Relaxed structures: CsRbTeSe

One point defect at a time was put into CsRbTeSe: Se vacancy; Se-on-Te antisite; Te interstitial. The perfect cell has 36 atoms. Its lattice was held, and the atoms relaxed.

CsRbTeSe (P3m1), relaxed in PBEsol:
{"group": "P3m1", "cell": {"a": 5.711, "c": 6.117}, "sites": [["Cs", "1a", 0, 0, 0.0062], ["Rb", "1c", "2/3", "1/3", 0.4552], ["Se", "1b", "1/3", "2/3", 0.2646], ["Te", "1b", "1/3", "2/3", 0.692]]}

A neutral Se vacancy in CsRbTeSe (P3m1), 36-atom cell, relaxed in PBEsol:
{"group": "R3m", "cell": {"a": 17.133, "c": 18.35}, "sites": [["Cs", "9b", 0.1018, 0.2036, 0.5694], ["Cs", "9b", 0.1083, 0.2165, 0.8746], ["Cs", "9b", 0.1103, 0.5552, 0.8838], ["Rb", "9b", 0.2127, 0.4254, 0.4042], ["Rb", "9b", 0.2201, 0.1101, 0.0695], ["Rb", "9b", 0.2205, 0.1102, 0.3977], ["Se", "3a", 0, 0, 0.1287], ["Se", "3a", 0, 0, 0.461], ["Se", "18c", 0.0069, 0.3371, 0.1316], ["Te", "3a", 0, 0, 0.3188], ["Te", "3a", 0, 0, 0.7313], ["Te", "3a", 0, 0, 0.9859], ["Te", "18c", 0.0014, 0.3292, 0.9887]]}

A neutral Se-on-Te antisite in CsRbTeSe (P3m1), 36-atom cell, relaxed in PBEsol:
{"group": "R3m", "cell": {"a": 17.133, "c": 18.35}, "sites": [["Cs", "9b", 0.1079, 0.2157, 0.5575], ["Cs", "9b", 0.1097, 0.5548, 0.8861], ["Cs", "9b", 0.1109, 0.2218, 0.8868], ["Rb", "9b", 0.2183, 0.1091, 0.7349], ["Rb", "9b", 0.2217, 0.1109, 0.4022], ["Rb", "9b", 0.2219, 0.4438, 0.7378], ["Se", "3a", 0, 0, 0.1339], ["Se", "3a", 0, 0, 0.4646], ["Se", "3a", 0, 0, 0.6648], ["Se", "3a", 0, 0, 0.7971], ["Se", "18c", 0.0006, 0.336, 0.1342], ["Te", "3a", 0, 0, 0.3225], ["Te", "3a", 0, 0, 0.9917], ["Te", "18c", 0.0001, 0.3336, 0.325]]}

A neutral Te interstitial in CsRbTeSe (P3m1), 36-atom cell, relaxed in PBEsol:
37
Lattice="0 9.8918 6.1166 -8.5665 4.9459 -6.1166 -8.5665 -4.9459 6.1166" pbc="T T T"
Cs -8.292 5.041 -5.692
Rb -11.436 3.327 -3.374
Rb -8.469 8.436 -3.247
Rb -5.703 2.759 -2.828
Te -11.226 6.691 -1.97
Te -14.264 1.861 -1.8
Te -8.872 1.586 -1.699
Te -8.589 11.708 -1.669
Se -5.734 4.593 0.055
Cs -11.397 9.933 0.149
Cs -9.043 4.795 0.219
Cs -11.666 0.134 0.456
Se -14.293 2.468 1.176
Se -8.356 1.515 1.408
Te -5.718 6.753 1.367
Se -2.892 1.645 1.547
Se -8.466 11.438 1.787
Se -11.602 6.775 1.863
Rb -8.51 -1.646 2.711
Rb -5.672 3.101 2.899
Rb -11.66 3.569 2.932
Rb -2.737 8.246 2.923
Rb -8.697 8.277 2.949
Rb -14.305 8.488 3.013
Te -14.297 1.271 3.572
Te -8.793 1.82 3.969
Te -5.713 6.497 4.192
Te -11.082 -3.402 4.365
Te -11.422 6.819 4.479
Cs -5.764 0.529 5.916
Cs -14.299 5.134 6.026
Cs -5.612 9.825 6.087
Cs -10.98 -0.087 6.163
Cs -8.585 4.982 6.235
Se -5.697 6.649 7.667
Se -8.446 1.801 7.949
Se -11.516 6.474 7.879
